Relaxed structures from a DFT study of 2H-MoS2 (P63/mmc) with Re on 12.5% of the Mo sites (2.3×10²¹ cm⁻³); bulk layered crystal, periodic array of neutral dopants, at the undoped r2SCAN+rVV10 lattice

They can include metastable forms, forms that only their symmetry keeps from distorting, and reference structures, such as a clean host or a free molecule. Many lattices were held, and may come from another functional.

A doped cell at another concentration (23 Mo, 1 Re and 48 S atoms), relaxed in r2SCAN+rVV10 on the undoped crystal's lattice:
72
Lattice="0 10.9923 0 -9.5196 5.4962 0 0 0 12.4361" pbc="T T T"
S -3.171 3.661 1.547
S -4.756 6.408 1.549
S -1.58 6.402 1.549
S -6.334 9.157 1.547
S -3.162 9.156 1.549
S -7.926 11.898 1.549
S -4.749 11.905 1.549
S -9.513 14.645 1.547
S -6.343 14.652 1.549
S -1.565 0.919 1.56
S -7.941 6.415 1.56
S -9.512 9.138 1.56
Mo -3.167 1.833 3.108
Mo -4.756 4.576 3.108
Mo -1.585 4.571 3.108
Re -9.512 7.323 3.108
Mo -6.338 7.329 3.107
Mo -3.166 7.322 3.108
Mo -7.919 10.067 3.108
Mo -4.749 10.073 3.107
Mo -1.574 10.067 3.108
Mo -9.513 12.814 3.108
Mo -6.339 12.818 3.108
Mo -7.932 15.562 3.108
S -1.565 0.919 4.656
S -3.171 3.661 4.669
S -7.94 6.414 4.655
S -4.756 6.408 4.666
S -1.58 6.402 4.666
S -9.512 9.138 4.656
S -6.334 9.157 4.668
S -3.162 9.156 4.666
S -7.926 11.898 4.666
S -4.749 11.905 4.666
S -9.512 14.645 4.668
S -6.343 14.652 4.666
S -3.173 1.832 7.766
S 0 1.832 7.766
S -7.933 4.581 7.766
S -4.76 4.58 7.766
S -1.586 4.58 7.766
S -6.347 7.328 7.766
S -3.173 7.328 7.766
S 0 7.329 7.766
S -7.934 10.076 7.766
S -4.76 10.076 7.766
S -1.587 10.077 7.766
S -6.347 12.825 7.766
Mo -1.586 0.917 9.325
Mo -6.346 3.664 9.325
Mo -3.173 3.664 9.325
Mo 0 3.664 9.325
Mo -7.934 6.413 9.325
Mo -4.76 6.412 9.325
Mo -1.587 6.412 9.325
Mo -6.347 9.16 9.325
Mo -3.173 9.161 9.325
Mo 0 9.161 9.325
Mo -7.933 11.909 9.325
Mo -4.76 11.908 9.325
S -3.173 1.832 10.885
S 0 1.832 10.885
S -7.933 4.581 10.885
S -4.76 4.58 10.884
S -1.586 4.58 10.885
S -6.347 7.328 10.885
S -3.173 7.328 10.885
S 0 7.329 10.884
S -7.934 10.076 10.885
S -4.76 10.076 10.884
S -1.587 10.077 10.885
S -6.347 12.825 10.885

A doped cell (Mo7ReS16), relaxed in r2SCAN+rVV10 on the undoped crystal's lattice:
{"group": "P-6m2", "cell": {"a": 6.346, "c": 12.436}, "sites": [["Mo", "1e", "2/3", "1/3", 0], ["Mo", "3j", 0.1666, 0.3333, 0], ["Mo", "3k", 0.5026, 0.0051, 0.5], ["Re", "1b", 0, 0, 0.5], ["S", "2g", 0, 0, 0.1254], ["S", "2i", "2/3", "1/3", 0.3736], ["S", "6n", 0.0001, 0.5001, 0.1255], ["S", "6n", 0.1656, 0.3313, 0.376]]}
